Relaxed structures: MgNiBi

In MgNiBi, every Ni atom was replaced by Mn or Cu. Each began in the structure of MgNiBi, and the atoms and the lattice relaxed within its symmetry.

MgNiBi (F-43m), relaxed in PBEsol (GPAW):
{"group": "F-43m", "cell": {"a": 6.173}, "sites": [["Bi", "4d", 0.25, 0.25, 0.75], ["Mg", "4c", 0.25, 0.25, 0.25], ["Ni", "4a", 0, 0, 0]]}

MgNiBi (F-43m), relaxed in optB86b-vdW (VASP):
{"group": "F-43m", "cell": {"a": 6.222}, "sites": [["Bi", "4d", 0.25, 0.25, 0.75], ["Mg", "4c", 0.25, 0.25, 0.25], ["Ni", "4a", 0, 0, 0]]}

MgNiBi (F-43m), relaxed in r2SCAN (VASP):
{"group": "F-43m", "cell": {"a": 6.205}, "sites": [["Bi", "4d", 0.25, 0.25, 0.75], ["Mg", "4c", 0.25, 0.25, 0.25], ["Ni", "4a", 0, 0, 0]]}

MgMnBi (F-43m), spin-polarized, relaxed in optB86b-vdW (VASP):
{"group": "F-43m", "cell": {"a": 6.528}, "sites": [["Bi", "4d", 0.25, 0.25, 0.75], ["Mg", "4c", 0.25, 0.25, 0.25], ["Mn", "4a", 0, 0, 0]]}

MgMnBi (F-43m), spin-polarized, relaxed in r2SCAN (VASP):
{"group": "F-43m", "cell": {"a": 6.662}, "sites": [["Bi", "4d", 0.25, 0.25, 0.75], ["Mg", "4c", 0.25, 0.25, 0.25], ["Mn", "4a", 0, 0, 0]]}

MgCuBi (F-43m), relaxed in PBEsol (GPAW):
{"group": "F-43m", "cell": {"a": 6.336}, "sites": [["Bi", "4d", 0.25, 0.25, 0.75], ["Cu", "4a", 0, 0, 0], ["Mg", "4c", 0.25, 0.25, 0.25]]}

MgCuBi (F-43m), relaxed in optB86b-vdW (VASP):
{"group": "F-43m", "cell": {"a": 6.381}, "sites": [["Bi", "4d", 0.25, 0.25, 0.75], ["Cu", "4a", 0, 0, 0], ["Mg", "4c", 0.25, 0.25, 0.25]]}

MgCuBi (F-43m), relaxed in r2SCAN (VASP):
{"group": "F-43m", "cell": {"a": 6.367}, "sites": [["Bi", "4d", 0.25, 0.25, 0.75], ["Cu", "4a", 0, 0, 0], ["Mg", "4c", 0.25, 0.25, 0.25]]}

MgCuBi (F-43m), held on the lattice of MgNiBi, relaxed in PBEsol (GPAW):
{"group": "F-43m", "cell": {"a": 6.173}, "sites": [["Bi", "4d", 0.25, 0.25, 0.75], ["Cu", "4a", 0, 0, 0], ["Mg", "4c", 0.25, 0.25, 0.25]]}

MgCuBi (F-43m), held on the lattice of MgNiBi, relaxed in optB86b-vdW (VASP):
{"group": "F-43m", "cell": {"a": 6.222}, "sites": [["Bi", "4d", 0.25, 0.25, 0.75], ["Cu", "4a", 0, 0, 0], ["Mg", "4c", 0.25, 0.25, 0.25]]}

MgCuBi (F-43m), held on the lattice of MgNiBi, relaxed in r2SCAN (VASP):
{"group": "F-43m", "cell": {"a": 6.205}, "sites": [["Bi", "4d", 0.25, 0.25, 0.75], ["Cu", "4a", 0, 0, 0], ["Mg", "4c", 0.25, 0.25, 0.25]]}
